Crystal record: BaIrGaO6 (P312)

The starting structure is a calculated one from the Alexandria database (agm005079131).

How was it computed?
Structure relaxed by r2SCAN in our DFT code. Also run on that structure: TM (VASP). Relaxed separately: PBEsol (our DFT code) and the machine-learned potential MACE-MPA-0.

Computing times, on virtual CPUs of a shared AMD EPYC server
Method | k-points | One run
r2SCAN (our DFT code) | 7×7×5 | 56 s on 1 CPU
r2SCAN (VASP) | 7×7×5 | not given
PBEsol (our DFT code) | 7×7×5 | 25 s on 1 CPU
TM (VASP) | 7×7×5 | not given
r2SCAN (our DFT code, second run) | 7×7×5 | 45 s on 1 CPU
HSE06 (our DFT code) | 7×7×5 | 2.2 min on 4 CPUs
MACE-MPA-0 | n/a | under 1 s on 1 CPU
One run is the wall time to compute the 9-atom cell from scratch, at fixed geometry with those k-points, plus any analysis of its bands, orbitals and charges, which differs between methods.

TM is Tao and Mo's meta-GGA, which comes from an expansion of the density matrix. The density of states is a broadened average over interpolated bands, and can be 20% or more from the value at the Fermi level itself.

Where are the atoms?
{"space_group": "P312 (No. 149)", "abc_angstrom": [5.206, 5.206, 5.63], "angles": [90, 90, 120], "sites": [["O", "6l", 0.5994, 0.0103, 0.3035], ["Ga", "1d", 0.3333, 0.6667, 0.5], ["Ba", "1a", 0, 0, 0], ["Ir", "1f", 0.6667, 0.3333, 0.5]]}

What does the calculation predict?
Formation energy (eV/atom): r2SCAN gives −1.585, PBEsol gives −1.519, MACE-MPA-0 gives −1.618
Volume per atom (Å³): r2SCAN gives 14.68, PBEsol gives 14.62, MACE-MPA-0 gives 15.56
Bulk modulus (GPa): PBEsol gives 88, MACE-MPA-0 gives 74
Density of states at E_F (states/eV per atom): r2SCAN gives 0.52, PBEsol gives 0.72, TM gives 0.59
Shear modulus (GPa): PBEsol gives 30, MACE-MPA-0 gives 27
Debye temperature from elasticity (K): PBEsol gives 302, MACE-MPA-0 gives 286
Highest phonon at Γ (cm⁻¹): PBEsol gives 728, MACE-MPA-0 gives 659

It has no band gap in r2SCAN, and the states at the Fermi level are mainly O p and Ir d.

What is known of its stability?
At 0 K, PBEsol finds no imaginary vibration at the zone centre, though MACE-MPA-0 finds a vibration that is very soft or unstable.